Crystal record: Zr4W3N7 (C2/m)

Zr4W3N7 was modelled from Zr4Nb3N7 (C2/m; itself made from ZrN by substitution) by replacing Nb by W.

Method
Structure relaxed by PBEsol in the program VASP. Relaxed separately: the machine-learned potential PET-MAD-S 1.6 and r2SCAN (VASP).

Computing times, on virtual CPUs of a shared server
Method | k-points | One run
PBEsol (VASP) | 9×9×4 | 2.7 min on 8 CPUs
r2SCAN (VASP) | 9×9×4 | 3.6 min on 16 CPUs
PET-MAD-S 1.6 | n/a | under 1 s on 1 CPU
One run is the wall time to compute the 14-atom cell from scratch, at fixed geometry with those k-points, plus any analysis of its bands, orbitals and charges, which differs between methods.

A machine-learned potential finds that this structure, once disturbed, distorts and gains at least 33 meV per atom. The density of states is a broadened average over interpolated bands, and can be 20% or more from the value at the Fermi level itself.

Structure
The crystal is monoclinic (C2/m). Its primitive cell in POSCAR format:
Zr4W3N7
1.0
0 -3.1063 0
-6.8167 1.5532 0.0563
2.9283 0 -7.352
N Zr W
7 4 3
Direct
0.2131 0.4262 0.1464
0.0776 0.1552 0.7287
0.9224 0.8448 0.2713
0.7869 0.5738 0.8536
0.6423 0.2846 0.4259
0.5 0 0
0.3577 0.7154 0.5741
0.9357 0.8714 0.7806
0.7929 0.5858 0.365
0.2071 0.4142 0.635
0.0643 0.1286 0.2194
0.6623 0.3245 0.9504
0.5 0 0.5
0.3377 0.6755 0.0496

Properties
Property | PBEsol | PET-MAD-S 1.6 | r2SCAN
Formation energy (eV/atom) | −1.160 | −1.041 | n/a
Volume per atom (Å³) | 11.08 | 11.49 | 11.37
Bulk modulus (GPa) | n/a | 205 | n/a
Density of states within 0.4 eV of E_F (states/eV per atom) | 0.27 | n/a | 0.24

It has no band gap in PBEsol, and the states at the Fermi level are mainly W d and Zr d.

Stability
At 0 K, PET-MAD-S 1.6 finds it unstable, with imaginary vibration at the zone centre (down to 172i cm⁻¹).